Tl3CrF6 (Fm-3m)

The starting structure is Materials Project mp-1205742.

VASP relaxed the atoms and the lattice in PBE+U, with PBE PAW potentials (F, Cr_pv, Tl_d), a 520 eV cutoff, Gaussian smearing of 0.05 eV, U = 3.7 eV on Cr d and 4×4×4 k-points along the computed cell's own vectors. r2SCAN was run once at that geometry, with no U, from the same starting spins. Its potential for Cr has the 3p shell in the core. The spins are collinear and spin–orbit coupling is left out, so no moment has an orbital part. An atom's moment is the part within a sphere round it, so the atoms' moments needn't add up to the cell's. In a test, such moments on V to Ni lay typically 0.2 to 0.4 μB from measured ordered moments. In a test, a search of spin orders like the one below ended with antiparallel spins for three in four known antiferromagnets, and with parallel ones for seven in eight ferromagnets.

Computing times, on virtual CPUs of a shared server
Method | k-points | Work | Runs | Total CPU time
PBE+U (VASP) | 4×4×4 | 1 cell of 10 atoms, relaxed | 5 | 2.6 h
r2SCAN (VASP) | 4×4×4 | 1 cell of 10 atoms, fixed geometry | 1 | 13 min
A total includes any relaxation, mostly from another method's geometry, and further runs for band edges, spin states, other properties or references, whose cells and meshes can differ.

A machine-learned potential finds that the relaxed structure, once disturbed, distorts and gains about 24 meV per atom or more. The PBE+U formation energy is against the pure elements, each relaxed by the same method but with no U on Cr. It includes the fitted corrections of Wang et al. (2021) that the Materials Project uses: −0.462 eV for each F and −1.999 eV for each Cr. In a test on known compounds, such values lay typically 0.05 eV per atom from measured enthalpies, and over 0.18 in one case of ten. It doesn't show whether the crystal is stable against other compounds.

Net spin moment of the 10-atom cell: PBE+U gives 3.00 μB, r2SCAN gives 3.00 μB
Formation energy: PBE+U gives −2.460 eV/atom
Volume: PBE+U gives 19.36 Å³ per atom

In PBE+U the state given has parallel spins, and a gap at the computed k-points. Its spins started with sizes of 4 μB on Cr. The crystal was first relaxed from a start with parallel spins, and two other patterns of signs were then tried at that geometry. The first state is the one given. The nearest other had antiparallel spins that cancel, and lay within 1 meV per atom of Cr of it, above or below. So small a difference leaves the true order open. The relaxation kept the symmetry of the atoms and their starting spins. Any distortions of under 0.02 Å were then averaged out.

The crystal is cubic, Fm-3m (No. 225), with a = 9.182 Å. These and the sites are of the conventional cell, and the computed one has 10 atoms.

Element | Site | Position | Spin moment in PBE+U (μB) | Spin moment in r2SCAN (μB)
F | 24e | 0, 0, 0.2126 | 0.00 | 0.01
Cr | 4a | 0, 0, 0 | 2.92 | 2.88
Tl | 8c | 1/4, 1/4, 1/4 | 0.00 | 0.00
Tl | 4b | 0, 0, 1/2 | −0.01 | −0.01